Relaxed structures: PbSi3CGe3

Biaxial strain was applied to PbSi3CGe3 in the (100) plane. Positive strain is tensile. Indices refer to the conventional cell of the ordered crystal (Pmm2). The atoms and the rest of the lattice relaxed, so that the only stress is the imposed one.

PbSi3CGe3 (Pmm2), relaxed in vdW-DF3-opt2 (Quantum ESPRESSO):
{"group": "Pmm2", "cell": {"a": 3.902, "b": 7.646, "c": 5.504}, "sites": [["C", "1d", 0.5, 0.5, 0.3124], ["Ge", "1c", 0.5, 0, 0.2361], ["Ge", "2g", 0, 0.2475, 0.7267], ["Pb", "1b", 0, 0.5, 0.0627], ["Si", "1a", 0, 0, 0.9773], ["Si", "2h", 0.5, 0.2821, 0.4791]]}

PbSi3CGe3 (Pmm2), +1.2% biaxial strain in the (100) plane, relaxed in r2SCAN (our DFT code):
{"group": "Pmm2", "cell": {"a": 3.87, "b": 7.718, "c": 5.55}, "sites": [["C", "1d", 0.5, 0.5, 0.3137], ["Ge", "1c", 0.5, 0, 0.2346], ["Ge", "2g", 0, 0.2477, 0.7286], ["Pb", "1b", 0, 0.5, 0.0612], ["Si", "1a", 0, 0, 0.975], ["Si", "2h", 0.5, 0.283, 0.4792]]}

PbSi3CGe3 (Pmm2), +1.2% biaxial strain in the (100) plane, relaxed in PBEsol (our DFT code):
{"group": "Pmm2", "cell": {"a": 3.86, "b": 7.702, "c": 5.537}, "sites": [["C", "1d", 0.5, 0.5, 0.3121], ["Ge", "1c", 0.5, 0, 0.2366], ["Ge", "2g", 0, 0.2482, 0.7285], ["Pb", "1b", 0, 0.5, 0.0627], ["Si", "1a", 0, 0, 0.9755], ["Si", "2h", 0.5, 0.2833, 0.478]]}

PbSi3CGe3 (Pmm2), +1.2% biaxial strain in the (100) plane, relaxed in vdW-DF3-opt2 (Quantum ESPRESSO):
{"group": "Pmm2", "cell": {"a": 3.881, "b": 7.738, "c": 5.57}, "sites": [["C", "1d", 0.5, 0.5, 0.3139], ["Ge", "1c", 0.5, 0, 0.2361], ["Ge", "2g", 0, 0.2475, 0.7279], ["Pb", "1b", 0, 0.5, 0.0615], ["Si", "1a", 0, 0, 0.9753], ["Si", "2h", 0.5, 0.2832, 0.4787]]}

PbSi3CGe3 (Pmm2), +1.2% biaxial strain in the (100) plane, relaxed in HSE06 (our DFT code):
{"group": "Pmm2", "cell": {"a": 3.864, "b": 7.709, "c": 5.541}, "sites": [["C", "1d", 0.5, 0.5, 0.3104], ["Ge", "1c", 0.5, 0, 0.2354], ["Ge", "2g", 0, 0.249, 0.7296], ["Pb", "1b", 0, 0.5, 0.0627], ["Si", "1a", 0, 0, 0.9752], ["Si", "2h", 0.5, 0.2835, 0.4785]]}

PbSi3CGe3 (Pmm2), +2.4% biaxial strain in the (100) plane, relaxed in r2SCAN (our DFT code):
{"group": "Pmm2", "cell": {"a": 3.853, "b": 7.809, "c": 5.616}, "sites": [["C", "1d", 0.5, 0.5, 0.3153], ["Ge", "1c", 0.5, 0, 0.2339], ["Ge", "2g", 0, 0.2478, 0.7297], ["Pb", "1b", 0, 0.5, 0.0605], ["Si", "1a", 0, 0, 0.973], ["Si", "2h", 0.5, 0.2841, 0.479]]}

PbSi3CGe3 (Pmm2), +2.4% biaxial strain in the (100) plane, relaxed in PBEsol (our DFT code):
{"group": "Pmm2", "cell": {"a": 3.841, "b": 7.793, "c": 5.602}, "sites": [["C", "1d", 0.5, 0.5, 0.3137], ["Ge", "1c", 0.5, 0, 0.2362], ["Ge", "2g", 0, 0.2483, 0.7298], ["Pb", "1b", 0, 0.5, 0.0618], ["Si", "1a", 0, 0, 0.9735], ["Si", "2h", 0.5, 0.2844, 0.4777]]}

PbSi3CGe3 (Pmm2), +2.4% biaxial strain in the (100) plane, relaxed in vdW-DF3-opt2 (Quantum ESPRESSO):
{"group": "Pmm2", "cell": {"a": 3.863, "b": 7.829, "c": 5.636}, "sites": [["C", "1d", 0.5, 0.5, 0.3156], ["Ge", "1c", 0.5, 0, 0.235], ["Ge", "2g", 0, 0.2478, 0.7294], ["Pb", "1b", 0, 0.5, 0.061], ["Si", "1a", 0, 0, 0.9729], ["Si", "2h", 0.5, 0.2843, 0.4783]]}

PbSi3CGe3 (Pmm2), +2.4% biaxial strain in the (100) plane, relaxed in HSE06 (our DFT code):
{"group": "Pmm2", "cell": {"a": 3.848, "b": 7.8, "c": 5.607}, "sites": [["C", "1d", 0.5, 0.5, 0.3119], ["Ge", "1c", 0.5, 0, 0.2348], ["Ge", "2g", 0, 0.2491, 0.7307], ["Pb", "1b", 0, 0.5, 0.0619], ["Si", "1a", 0, 0, 0.9733], ["Si", "2h", 0.5, 0.2845, 0.4783]]}

PbSi3CGe3 (Pmm2), +3.6% biaxial strain in the (100) plane, relaxed in r2SCAN (our DFT code):
{"group": "Pmm2", "cell": {"a": 3.839, "b": 7.901, "c": 5.682}, "sites": [["C", "1d", 0.5, 0.5, 0.3169], ["Ge", "1c", 0.5, 0, 0.2329], ["Ge", "2g", 0, 0.2479, 0.7306], ["Pb", "1b", 0, 0.5, 0.0602], ["Si", "1a", 0, 0, 0.9709], ["Si", "2h", 0.5, 0.2853, 0.479]]}

PbSi3CGe3 (Pmm2), +3.6% biaxial strain in the (100) plane, relaxed in PBEsol (our DFT code):
{"group": "Pmm2", "cell": {"a": 3.822, "b": 7.884, "c": 5.668}, "sites": [["C", "1d", 0.5, 0.5, 0.3154], ["Ge", "1c", 0.5, 0, 0.2358], ["Ge", "2g", 0, 0.2483, 0.731], ["Pb", "1b", 0, 0.5, 0.0612], ["Si", "1a", 0, 0, 0.9712], ["Si", "2h", 0.5, 0.2856, 0.4773]]}

PbSi3CGe3 (Pmm2), +3.6% biaxial strain in the (100) plane, relaxed in LDA (GPAW):
{"group": "Pmm2", "cell": {"a": 3.792, "b": 7.834, "c": 5.627}, "sites": [["C", "1d", 0.5, 0.5, 0.3131], ["Ge", "1c", 0.5, 0, 0.2369], ["Ge", "2g", 0, 0.2494, 0.7321], ["Pb", "1b", 0, 0.5, 0.0608], ["Si", "1a", 0, 0, 0.9714], ["Si", "2h", 0.5, 0.2856, 0.4768]]}

PbSi3CGe3 (Pmm2), +3.6% biaxial strain in the (100) plane, relaxed in vdW-DF3-opt2 (Quantum ESPRESSO):
{"group": "Pmm2", "cell": {"a": 3.845, "b": 7.921, "c": 5.702}, "sites": [["C", "1d", 0.5, 0.5, 0.3175], ["Ge", "1c", 0.5, 0, 0.2345], ["Ge", "2g", 0, 0.248, 0.7305], ["Pb", "1b", 0, 0.5, 0.0606], ["Si", "1a", 0, 0, 0.9705], ["Si", "2h", 0.5, 0.2856, 0.478]]}

PbSi3CGe3 (Pmm2), +3.6% biaxial strain in the (100) plane, relaxed in HSE06 (our DFT code):
{"group": "Pmm2", "cell": {"a": 3.833, "b": 7.892, "c": 5.673}, "sites": [["C", "1d", 0.5, 0.5, 0.3135], ["Ge", "1c", 0.5, 0, 0.2338], ["Ge", "2g", 0, 0.2492, 0.7316], ["Pb", "1b", 0, 0.5, 0.0616], ["Si", "1a", 0, 0, 0.9713], ["Si", "2h", 0.5, 0.2857, 0.4783]]}

PbSi3CGe3 (Pmm2), +3.6% biaxial strain in the (100) plane, other dimensions held, relaxed in r2SCAN (our DFT code):
{"group": "Pmm2", "cell": {"a": 3.889, "b": 7.901, "c": 5.682}, "sites": [["C", "1d", 0.5, 0.5, 0.3172], ["Ge", "1c", 0.5, 0, 0.2317], ["Ge", "2g", 0, 0.2481, 0.7298], ["Pb", "1b", 0, 0.5, 0.0614], ["Si", "1a", 0, 0, 0.9712], ["Si", "2h", 0.5, 0.2854, 0.4795]]}

PbSi3CGe3 (Pmm2), +3.6% biaxial strain in the (100) plane, other dimensions held, relaxed in PBEsol (our DFT code):
{"group": "Pmm2", "cell": {"a": 3.882, "b": 7.884, "c": 5.668}, "sites": [["C", "1d", 0.5, 0.5, 0.3156], ["Ge", "1c", 0.5, 0, 0.2339], ["Ge", "2g", 0, 0.2486, 0.7298], ["Pb", "1b", 0, 0.5, 0.0628], ["Si", "1a", 0, 0, 0.9716], ["Si", "2h", 0.5, 0.2857, 0.4782]]}

PbSi3CGe3 (Pmm2), +3.6% biaxial strain in the (100) plane, other dimensions held, relaxed in vdW-DF3-opt2 (Quantum ESPRESSO):
{"group": "Pmm2", "cell": {"a": 3.902, "b": 7.921, "c": 5.702}, "sites": [["C", "1d", 0.5, 0.5, 0.3177], ["Ge", "1c", 0.5, 0, 0.233], ["Ge", "2g", 0, 0.2482, 0.7294], ["Pb", "1b", 0, 0.5, 0.062], ["Si", "1a", 0, 0, 0.9709], ["Si", "2h", 0.5, 0.2856, 0.4788]]}

PbSi3CGe3 (Pmm2), +3.6% biaxial strain in the (100) plane, other dimensions held, relaxed in HSE06 (our DFT code):
{"group": "Pmm2", "cell": {"a": 3.883, "b": 7.892, "c": 5.673}, "sites": [["C", "1d", 0.5, 0.5, 0.3137], ["Ge", "1c", 0.5, 0, 0.2326], ["Ge", "2g", 0, 0.2494, 0.7308], ["Pb", "1b", 0, 0.5, 0.0627], ["Si", "1a", 0, 0, 0.9716], ["Si", "2h", 0.5, 0.2857, 0.4789]]}
